Relaxed structures: FeSi

In FeSi, one Si atom in 16 was replaced by V or Ru. All runs used one cell of 32 atoms, in which the atoms and the lattice relaxed.

V substituting for Si in FeSi (P213), 1 in 16, spin-polarized, relaxed in r2SCAN (doubtful):
{"group": "R3", "cell": {"a": 12.546, "c": 7.733}, "sites": [["Fe", "3a", 0, 0, 0.0924], ["Fe", "9b", 0.0003, 0.4992, 0.1135], ["Fe", "9b", 0.0102, 0.6324, 0.6315], ["Fe", "9b", 0.0129, 0.1341, 0.6314], ["Fe", "9b", 0.0413, 0.211, 0.9645], ["Fe", "9b", 0.1802, 0.4648, 0.9647], ["Si", "9b", 0.0512, 0.3515, 0.1957], ["Si", "9b", 0.0521, 0.855, 0.2061], ["Si", "9b", 0.1379, 0.1154, 0.8575], ["Si", "9b", 0.1508, 0.6993, 0.1971], ["Si", "9b", 0.1665, 0.3367, 0.7407], ["V", "3a", 0, 0, 0.3993]]}

V substituting for Si in FeSi (P213), 1 in 16, spin-polarized, relaxed in PBEsol (doubtful):
{"group": "R3", "cell": {"a": 12.457, "c": 7.656}, "sites": [["Fe", "3a", 0, 0, 0.1005], ["Fe", "9b", 0.008, 0.6299, 0.6291], ["Fe", "9b", 0.0088, 0.1294, 0.6299], ["Fe", "9b", 0.038, 0.2134, 0.9624], ["Fe", "9b", 0.1663, 0.3336, 0.4469], ["Fe", "9b", 0.1782, 0.4646, 0.9651], ["Si", "9b", 0.0514, 0.3544, 0.1983], ["Si", "9b", 0.0529, 0.8566, 0.1977], ["Si", "9b", 0.1376, 0.1148, 0.864], ["Si", "9b", 0.1449, 0.6966, 0.1958], ["Si", "9b", 0.1666, 0.8328, 0.743], ["V", "3a", 0, 0, 0.4027]]}

Ru substituting for Si in FeSi (P213), 1 in 16, spin-polarized, relaxed in r2SCAN (doubtful: the cells may be in different spin or electronic states, so their differences needn't come from the stated change):
{"group": "R3", "cell": {"a": 12.622, "c": 7.807}, "sites": [["Fe", "3a", 0, 0, 0.0815], ["Fe", "9b", 0.0026, 0.5001, 0.1119], ["Fe", "9b", 0.0058, 0.6306, 0.6285], ["Fe", "9b", 0.0145, 0.137, 0.6411], ["Fe", "9b", 0.04, 0.209, 0.9641], ["Fe", "9b", 0.175, 0.4556, 0.9621], ["Ru", "3a", 0, 0, 0.3978], ["Si", "9b", 0.0514, 0.3534, 0.1997], ["Si", "9b", 0.0534, 0.8595, 0.2103], ["Si", "9b", 0.1438, 0.1215, 0.8575], ["Si", "9b", 0.1536, 0.6992, 0.1963], ["Si", "9b", 0.1669, 0.8295, 0.7353]]}

Ru substituting for Si in FeSi (P213), 1 in 16, spin-polarized, relaxed in PBEsol (doubtful):
{"group": "R3", "cell": {"a": 12.467, "c": 7.695}, "sites": [["Fe", "3a", 0, 0, 0.089], ["Fe", "9b", 0.0082, 0.6296, 0.63], ["Fe", "9b", 0.0085, 0.127, 0.6307], ["Fe", "9b", 0.0382, 0.2152, 0.9621], ["Fe", "9b", 0.1662, 0.3335, 0.4469], ["Fe", "9b", 0.1779, 0.464, 0.9679], ["Ru", "3a", 0, 0, 0.3928], ["Si", "9b", 0.0515, 0.3541, 0.2005], ["Si", "9b", 0.0537, 0.8558, 0.1965], ["Si", "9b", 0.1385, 0.1159, 0.8645], ["Si", "9b", 0.1437, 0.6959, 0.1974], ["Si", "9b", 0.1664, 0.3335, 0.7428]]}

Ru substituting for Si in FeSi (P213), 1 in 16, spin-polarized, relaxed in r2SCAN+rVV10 (doubtful: the cells may be in different spin or electronic states, so their differences needn't come from the stated change):
{"group": "R3", "cell": {"a": 12.592, "c": 7.79}, "sites": [["Fe", "3a", 0, 0, 0.0819], ["Fe", "9b", 0.0026, 0.5, 0.1116], ["Fe", "9b", 0.0062, 0.6308, 0.6288], ["Fe", "9b", 0.0146, 0.137, 0.641], ["Fe", "9b", 0.0399, 0.2093, 0.964], ["Fe", "9b", 0.1753, 0.456, 0.9623], ["Ru", "3a", 0, 0, 0.3981], ["Si", "9b", 0.0513, 0.3531, 0.1994], ["Si", "9b", 0.0533, 0.8591, 0.2099], ["Si", "9b", 0.1435, 0.1214, 0.8577], ["Si", "9b", 0.1533, 0.6993, 0.1966], ["Si", "9b", 0.167, 0.8295, 0.7354]]}
